Relaxed structures: CsHg4As3

In CsHg4As3, every Hg atom was replaced by Cu or Pb. Each began in the structure of CsHg4As3, and the atoms and the lattice relaxed within its symmetry.

CsHg4As3 (P4/mmm), unstable to distortion according to a learned potential, relaxed in r2SCAN (VASP) (doubtful):
{"group": "P4/mmm", "cell": {"a": 4.724, "c": 10.218}, "sites": [["As", "1a", 0, 0, 0], ["As", "2h", 0.5, 0.5, 0.3026], ["Cs", "1b", 0, 0, 0.5], ["Hg", "4i", 0, 0.5, 0.1657]]}

CsCu4As3 (P4/mmm), relaxed in PBE (VASP):
{"group": "P4/mmm", "cell": {"a": 4.122, "c": 10.084}, "sites": [["As", "1a", 0, 0, 0], ["As", "2h", 0.5, 0.5, 0.2657], ["Cs", "1b", 0, 0, 0.5], ["Cu", "4i", 0, 0.5, 0.1428]]}

CsPb4As3 (P4/mmm), unstable to distortion according to a learned potential, relaxed in r2SCAN (VASP):
{"group": "P4/mmm", "cell": {"a": 5.034, "c": 11.279}, "sites": [["As", "1a", 0, 0, 0], ["As", "2h", 0.5, 0.5, 0.3025], ["Cs", "1b", 0, 0, 0.5], ["Pb", "4i", 0, 0.5, 0.1646]]}

CsPb4As3 (P4/mmm), unstable to distortion according to a learned potential, relaxed in PBE (VASP):
{"group": "P4/mmm", "cell": {"a": 5.07, "c": 11.403}, "sites": [["As", "1a", 0, 0, 0], ["As", "2h", 0.5, 0.5, 0.3025], ["Cs", "1b", 0, 0, 0.5], ["Pb", "4i", 0, 0.5, 0.1639]]}

CsPb4As3 (P4/mmm), held on the lattice of CsHg4As3, relaxed in r2SCAN (VASP):
{"group": "P4/mmm", "cell": {"a": 4.747, "c": 10.122}, "sites": [["As", "1a", 0, 0, 0], ["As", "2h", 0.5, 0.5, 0.3772], ["Cs", "1b", 0, 0, 0.5], ["Pb", "4i", 0, 0.5, 0.1857]]}

CsPb4As3 (P4/mmm), held on the lattice of CsHg4As3, relaxed in PBE (VASP):
{"group": "P4/mmm", "cell": {"a": 4.869, "c": 9.857}, "sites": [["As", "1a", 0, 0, 0], ["As", "2h", 0.5, 0.5, 0.3677], ["Cs", "1b", 0, 0, 0.5], ["Pb", "4i", 0, 0.5, 0.1832]]}
